Relaxed structures: CsCdInP2

Films of CsCdInP2 with (100) faces were cut to different thicknesses. Each has the bulk's composition, and bare surfaces. Indices refer to the conventional cell of the ordered crystal (C2/m). The in-plane lattice was held at the bulk's, and all atoms relaxed.

CsCdInP2 (C2/m), relaxed in HSE06:
{"group": "C2/m", "cell": {"a": 14.062, "b": 4.355, "c": 10.261, "beta": 98.99}, "sites": [["Cd", "4i", 0.1804, 0, 0.5675], ["Cs", "4i", 0.1569, 0, 0.1573], ["In", "4i", 0.0476, 0.5, 0.6788], ["P", "4i", 0.1168, 0, 0.7966], ["P", "4i", 0.1266, 0.5, 0.439]]}

CsCdInP2 (C2/m), relaxed in r2SCAN+SOC:
{"group": "C2/m", "cell": {"a": 14.035, "b": 4.35, "c": 10.272, "beta": 99.04}, "sites": [["Cd", "4i", 0.1802, 0, 0.568], ["Cs", "4i", 0.1567, 0, 0.1579], ["In", "4i", 0.0476, 0.5, 0.6795], ["P", "4i", 0.1176, 0, 0.7976], ["P", "4i", 0.1269, 0.5, 0.4389]]}

The (100) surface of CsCdInP2 (C2/m), 6.8 Å film, relaxed in HSE06:
10
Lattice="4.355 0 0 0 10.2606 0 0 0 17.9116" pbc="T T F"
Cs 2.178 8.029 6.653
Cd 2.178 3.915 6.865
P 0 5.235 6.863
P 2.178 1.387 7.483
In 0 2.163 8.619
In 0 5.926 9.292
P 2.178 6.703 10.429
P 0 2.854 11.048
Cd 2.178 4.174 11.046
Cs 2.178 0.06 11.259

The (100) surface of CsCdInP2 (C2/m), 6.8 Å film, relaxed in PBEsol:
10
Lattice="4.3164 0 0 0 10.1065 0 0 0 17.9116" pbc="T T F"
Cs 2.158 7.811 6.789
Cd 2.158 3.773 6.877
P 0 5.075 6.898
P 2.158 1.276 7.508
In 0 2.192 8.572
In 0 5.776 9.34
P 2.158 6.692 10.404
P 0 2.893 11.014
Cd 2.158 4.195 11.034
Cs 2.158 0.157 11.123

The (100) surface of CsCdInP2 (C2/m), 6.8 Å film, relaxed in r2SCAN:
10
Lattice="4.3521 0 0 0 10.2731 0 0 0 17.9116" pbc="T T F"
Cs 2.176 8.026 6.67
Cd 2.176 3.891 6.891
P 0 5.205 6.871
P 2.176 1.357 7.492
In 0 2.168 8.616
In 0 5.932 9.296
P 2.176 6.742 10.419
P 0 2.894 11.04
Cd 2.176 4.208 11.021
Cs 2.176 0.073 11.242

The (100) surface of CsCdInP2 (C2/m), 6.8 Å film, relaxed in r2SCAN+SOC:
10
Lattice="4.3503 0 0 0 10.2717 0 0 0 17.9116" pbc="T T F"
Cs 2.175 8.03 6.667
Cd 2.175 3.896 6.895
P 0 5.209 6.872
P 2.175 1.361 7.489
In 0 2.164 8.616
In 0 5.935 9.296
P 2.175 6.737 10.423
P 0 2.889 11.04
Cd 2.175 4.202 11.017
Cs 2.175 0.068 11.245

The (100) surface of CsCdInP2 (C2/m), 13.7 Å film, relaxed in HSE06:
20
Lattice="4.355 0 0 0 10.2606 0 0 0 24.752" pbc="T T F"
Cd 2.178 3.91 6.8
Cs 2.178 7.964 6.818
P 0 5.204 6.921
P 2.178 1.338 7.275
In 0 2.137 8.35
In 0 5.737 9.411
P 2.178 6.792 10.431
P 0 3.107 10.691
Cs 2.178 0.169 11.264
Cd 2.178 4.333 11.351
Cd 0 2.67 13.401
Cs 0 6.835 13.488
P 2.178 3.897 14.061
P 0 0.212 14.321
In 2.178 1.267 15.341
In 2.178 4.867 16.402
P 0 5.666 17.477
P 2.178 1.8 17.831
Cs 0 9.3 17.934
Cd 0 3.094 17.952

The (100) surface of CsCdInP2 (C2/m), 13.7 Å film, relaxed in PBEsol:
20
Lattice="4.3164 0 0 0 10.1065 0 0 0 24.752" pbc="T T F"
Cd 2.158 3.827 6.907
Cs 2.158 7.807 6.95
P 0 5.121 6.987
P 2.158 1.265 7.298
In 0 2.09 8.376
In 0 5.659 9.477
P 2.158 6.742 10.492
P 0 3.053 10.721
Cs 2.158 0.203 11.267
Cd 2.158 4.287 11.369
Cd 0 2.611 13.383
Cs 0 6.696 13.485
P 2.158 3.846 14.031
P 0 0.157 14.26
In 2.158 1.24 15.275
In 2.158 4.809 16.376
P 0 5.634 17.454
P 2.158 1.778 17.765
Cd 0 3.072 17.845
Cs 0 9.198 17.802

The (100) surface of CsCdInP2 (C2/m), 13.7 Å film, relaxed in r2SCAN:
20
Lattice="4.3521 0 0 0 10.2731 0 0 0 24.752" pbc="T T F"
Cd 2.176 3.894 6.844
Cs 2.176 7.966 6.823
P 0 5.187 6.93
P 2.176 1.313 7.282
In 0 2.125 8.357
In 0 5.745 9.419
P 2.176 6.808 10.441
P 0 3.116 10.694
Cs 2.176 0.17 11.252
Cd 2.176 4.347 11.36
Cd 0 2.666 13.392
Cs 0 6.842 13.5
P 2.176 3.897 14.058
P 0 0.204 14.311
In 2.176 1.267 15.333
In 2.176 4.887 16.395
P 0 5.699 17.47
P 2.176 1.825 17.822
Cd 0 3.118 17.908
Cs 0 9.32 17.929

The (100) surface of CsCdInP2 (C2/m), 13.7 Å film, relaxed in r2SCAN+SOC:
20
Lattice="4.3503 0 0 0 10.2717 0 0 0 24.752" pbc="T T F"
Cd 2.175 3.899 6.847
Cs 2.175 7.97 6.825
P 0 5.191 6.932
P 2.175 1.318 7.282
In 0 2.128 8.358
In 0 5.749 9.421
P 2.175 6.809 10.443
P 0 3.117 10.695
Cs 2.175 0.171 11.251
Cd 2.175 4.347 11.359
Cd 0 2.664 13.393
Cs 0 6.84 13.501
P 2.175 3.895 14.057
P 0 0.202 14.309
In 2.175 1.263 15.331
In 2.175 4.884 16.394
P 0 5.694 17.47
P 2.175 1.82 17.82
Cd 0 3.113 17.905
Cs 0 9.313 17.927

The (100) surface of CsCdInP2 (C2/m), 20.5 Å film, relaxed in HSE06:
30
Lattice="4.355 0 0 0 10.2606 0 0 0 31.5925" pbc="T T F"
Cd 2.178 3.916 6.746
Cs 2.178 7.962 6.773
P 0 5.205 6.884
P 2.178 1.341 7.214
In 0 2.153 8.283
In 0 5.743 9.379
P 2.178 6.793 10.398
P 0 3.115 10.629
Cs 2.178 0.142 11.146
Cd 2.178 4.337 11.315
Cd 0 2.65 13.308
Cs 0 6.792 13.554
P 2.178 3.86 14.022
P 0 0.162 14.204
In 2.178 1.224 15.161
In 2.178 4.695 16.431
P 0 5.756 17.389
P 2.178 2.059 17.57
Cs 0 9.387 18.038
Cd 0 3.268 18.285
Cd 2.178 1.581 20.278
Cs 2.178 5.776 20.446
P 0 2.804 20.964
P 2.178 9.386 21.194
In 0 0.175 22.213
In 0 3.765 23.309
P 2.178 4.577 24.379
P 0 0.713 24.708
Cd 2.178 2.002 24.846
Cs 2.178 8.217 24.819

The (100) surface of CsCdInP2 (C2/m), 20.5 Å film, relaxed in PBEsol:
30
Lattice="4.3164 0 0 0 10.1065 0 0 0 31.5925" pbc="T T F"
Cd 2.158 3.824 6.908
P 0 5.114 7.005
Cs 2.158 7.798 6.958
P 2.158 1.262 7.304
In 0 2.105 8.372
In 0 5.666 9.497
P 2.158 6.746 10.508
P 0 3.061 10.722
Cs 2.158 0.19 11.202
Cd 2.158 4.294 11.385
Cd 0 2.588 13.365
Cs 0 6.656 13.575
P 2.158 3.814 14.039
P 0 0.097 14.189
In 2.158 1.163 15.159
In 2.158 4.667 16.434
P 0 5.733 17.403
P 2.158 2.015 17.553
Cs 0 9.28 18.018
Cd 0 3.241 18.227
Cd 2.158 1.535 20.207
Cs 2.158 5.639 20.39
P 0 2.769 20.87
P 2.158 9.19 21.084
In 0 0.164 22.096
In 0 3.724 23.22
P 2.158 4.568 24.289
P 0 0.716 24.588
Cs 2.158 8.138 24.634
Cd 2.158 2.005 24.684

The (100) surface of CsCdInP2 (C2/m), 20.5 Å film, relaxed in r2SCAN:
30
Lattice="4.3521 0 0 0 10.2731 0 0 0 31.5925" pbc="T T F"
Cd 2.176 3.909 6.796
Cs 2.176 7.972 6.786
P 0 5.198 6.899
P 2.176 1.325 7.223
In 0 2.146 8.294
In 0 5.757 9.393
P 2.176 6.812 10.417
P 0 3.123 10.639
Cs 2.176 0.152 11.143
Cd 2.176 4.351 11.325
Cd 0 2.648 13.312
Cs 0 6.799 13.56
P 2.176 3.865 14.021
P 0 0.153 14.198
In 2.176 1.218 15.162
In 2.176 4.708 16.43
P 0 5.772 17.395
P 2.176 2.061 17.572
Cs 0 9.4 18.033
Cd 0 3.278 18.28
Cd 2.176 1.575 20.267
Cs 2.176 5.774 20.449
P 0 2.802 20.954
P 2.176 9.386 21.175
In 0 0.168 22.199
In 0 3.779 23.298
P 2.176 4.6 24.369
P 0 0.728 24.694
Cd 2.176 2.016 24.797
Cs 2.176 8.227 24.806

The (100) surface of CsCdInP2 (C2/m), 20.5 Å film, relaxed in r2SCAN+SOC:
30
Lattice="4.3503 0 0 0 10.2717 0 0 0 31.5925" pbc="T T F"
Cd 2.175 3.907 6.801
Cs 2.175 7.969 6.789
P 0 5.195 6.902
P 2.175 1.324 7.228
In 0 2.144 8.298
In 0 5.756 9.395
P 2.175 6.811 10.419
P 0 3.122 10.641
Cs 2.175 0.151 11.145
Cd 2.175 4.35 11.326
Cd 0 2.647 13.314
Cs 0 6.798 13.561
P 2.175 3.864 14.021
P 0 0.153 14.199
In 2.175 1.217 15.163
In 2.175 4.707 16.429
P 0 5.772 17.394
P 2.175 2.061 17.571
Cs 0 9.399 18.032
Cd 0 3.278 18.278
Cd 2.175 1.575 20.266
Cs 2.175 5.774 20.447
P 0 2.802 20.951
P 2.175 9.386 21.173
In 0 0.168 22.198
In 0 3.78 23.294
P 2.175 4.601 24.365
P 0 0.73 24.69
Cd 2.175 2.018 24.792
Cs 2.175 8.227 24.803
